Relaxed structures: CaPtAs

The amount of Sr in CaPtAs was varied, by putting it in place of one Ca atom in cells of 24 and 12 atoms. In each cell the atoms and the lattice relaxed.

CaPtAs (P-6m2), relaxed in LDA (GPAW):
{"group": "P-6m2", "cell": {"a": 4.195, "c": 3.965}, "sites": [["As", "1f", "2/3", "1/3", 0.5], ["Ca", "1a", 0, 0, 0], ["Pt", "1d", "1/3", "2/3", 0.5]]}

CaPtAs (P-6m2), relaxed in rMS-RPBEl (VASP):
{"group": "P-6m2", "cell": {"a": 4.22, "c": 4.262}, "sites": [["As", "1f", "2/3", "1/3", 0.5], ["Ca", "1a", 0, 0, 0], ["Pt", "1d", "1/3", "2/3", 0.5]]}

CaPtAs (P-6m2), relaxed in optB88-vdW (SIESTA):
{"group": "P-6m2", "cell": {"a": 4.333, "c": 3.957}, "sites": [["As", "1f", "2/3", "1/3", 0.5], ["Ca", "1a", 0, 0, 0], ["Pt", "1d", "1/3", "2/3", 0.5]]}

Sr substituting for Ca in CaPtAs (P-6m2), 12.5% Sr, relaxed in r2SCAN (VASP) (doubtful: the k-mesh, or the interpolation on it, may be too coarse):
{"group": "P-6m2", "cell": {"a": 8.428, "c": 8.51}, "sites": [["As", "2h", "1/3", "2/3", 0.2474], ["As", "6n", 0.3344, 0.1672, 0.2529], ["Ca", "1b", 0, 0, 0.5], ["Ca", "3j", 0.5006, 0.0011, 0], ["Ca", "3k", 0.5003, 0.0007, 0.5], ["Pt", "2i", "2/3", "1/3", 0.2525], ["Pt", "6n", 0.1675, 0.3349, 0.2549], ["Sr", "1a", 0, 0, 0]]}

Sr substituting for Ca in CaPtAs (P-6m2), 12.5% Sr, relaxed in PBEsol (VASP) (doubtful: the k-mesh, or the interpolation on it, may be too coarse):
{"group": "P-6m2", "cell": {"a": 8.418, "c": 8.328}, "sites": [["As", "2h", "1/3", "2/3", 0.2476], ["As", "6n", 0.3344, 0.1672, 0.2531], ["Ca", "1b", 0, 0, 0.5], ["Ca", "3j", 0.5006, 0.0012, 0], ["Ca", "3k", 0.5003, 0.0006, 0.5], ["Pt", "2i", "2/3", "1/3", 0.2525], ["Pt", "6n", 0.1674, 0.3349, 0.2553], ["Sr", "1a", 0, 0, 0]]}

Sr substituting for Ca in CaPtAs (P-6m2), 12.5% Sr, relaxed in rMS-RPBEl (VASP) (doubtful: the k-mesh, or the interpolation on it, may be too coarse):
{"group": "P-6m2", "cell": {"a": 8.433, "c": 8.681}, "sites": [["As", "2i", "2/3", "1/3", 0.2478], ["As", "6n", 0.1671, 0.3341, 0.2527], ["Ca", "1b", 0, 0, 0.5], ["Ca", "3j", 0.0015, 0.5007, 0], ["Ca", "3k", 0.0011, 0.5006, 0.5], ["Pt", "2h", "1/3", "2/3", 0.2521], ["Pt", "6n", 0.335, 0.1675, 0.2545], ["Sr", "1a", 0, 0, 0]]}

Sr substituting for Ca in CaPtAs (P-6m2), 12.5% Sr, relaxed in optB88-vdW (SIESTA) (doubtful: the k-mesh, or the interpolation on it, may be too coarse):
{"group": "P-6m2", "cell": {"a": 8.634, "c": 8.182}, "sites": [["As", "2h", "1/3", "2/3", 0.2481], ["As", "6n", 0.335, 0.1675, 0.2534], ["Ca", "1b", 0, 0, 0.5], ["Ca", "3j", 0.5005, 0.0009, 0], ["Ca", "3k", 0.5005, 0.001, 0.5], ["Pt", "2i", "2/3", "1/3", 0.2518], ["Pt", "6n", 0.1676, 0.3351, 0.2561], ["Sr", "1a", 0, 0, 0]]}

Sr substituting for Ca in CaPtAs (P-6m2), 25% Sr, relaxed in r2SCAN (VASP):
12
Lattice="-4.2454 0 -4.2471 4.2454 0 -4.2471 0 -7.3239 4.2471" pbc="T T T"
As 0 -2.448 -6.322
As 0 -2.448 -2.172
As -2.123 -6.088 -2.124
As 2.123 -6.088 -2.124
Pt 0 -4.872 -2.101
Pt -2.123 -1.236 -2.124
Pt 2.123 -1.236 -2.124
Ca 0 -7.314 0
Ca -2.119 -3.669 0
Ca 2.119 -3.669 0
Sr 0 -0.002 0
Pt 0 -4.872 2.101

Sr substituting for Ca in CaPtAs (P-6m2), 25% Sr, relaxed in PBEsol (VASP):
12
Lattice="-4.2362 0 -4.1587 4.2362 0 -4.1587 0 -7.3057 4.1587" pbc="T T T"
As 0 -2.44 -6.175
As -2.118 -6.073 -2.079
As 2.118 -6.073 -2.079
Pt 0 -4.861 -2.054
As 0 -2.44 -2.143
Pt -2.118 -1.233 -2.079
Pt 2.118 -1.233 -2.079
Ca 0 -7.295 0
Ca -2.112 -3.66 0
Ca 2.112 -3.66 0
Sr 0 -0.005 0
Pt 0 -4.861 2.054

Sr substituting for Ca in CaPtAs (P-6m2), 25% Sr, relaxed in LDA (GPAW):
12
Lattice="-4.2073 0 -4.081 4.2073 0 -4.081 0 -7.263 4.081" pbc="T T T"
As 0 -2.427 -6.05
As 0 -2.427 -2.112
As -2.104 -6.038 -2.041
As 2.104 -6.038 -2.041
Pt 0 -4.831 -2.012
Pt -2.104 -1.225 -2.041
Pt 2.104 -1.225 -2.041
Ca 0 -7.251 0
Ca -2.096 -3.639 0
Ca 2.096 -3.639 0
Sr 0 -0.007 0
Pt 0 -4.831 2.012

Sr substituting for Ca in CaPtAs (P-6m2), 25% Sr, relaxed in rMS-RPBEl (VASP):
12
Lattice="-4.2363 0 -4.3612 4.2363 0 -4.3612 0 -7.3207 4.3612" pbc="T T T"
As 0 -2.444 -6.501
Sr 0 -7.318 -4.361
As -2.118 -6.091 -2.181
As 2.118 -6.091 -2.181
Pt 0 -4.869 -2.158
As 0 -2.444 -2.221
Pt -2.118 -1.235 -2.181
Pt 2.118 -1.235 -2.181
Ca 0 -7.314 0
Ca -2.118 -3.668 0
Ca 2.118 -3.668 0
Pt 0 -4.869 2.158

Sr substituting for Ca in CaPtAs (P-6m2), 25% Sr, relaxed in optB88-vdW (SIESTA):
12
Lattice="-4.3438 0 -4.0936 4.3438 0 -4.0936 0 -7.4899 4.0936" pbc="T T T"
As 0 -2.505 -6.058
As 0 -2.505 -2.129
As -2.172 -6.224 -2.047
As 2.172 -6.224 -2.047
Pt 0 -4.98 -2.007
Pt -2.172 -1.268 -2.047
Pt 2.172 -1.268 -2.047
Ca 0 -7.476 0
Ca -2.164 -3.753 0
Ca 2.164 -3.753 0
Sr 0 -0.004 0
Pt 0 -4.98 2.007
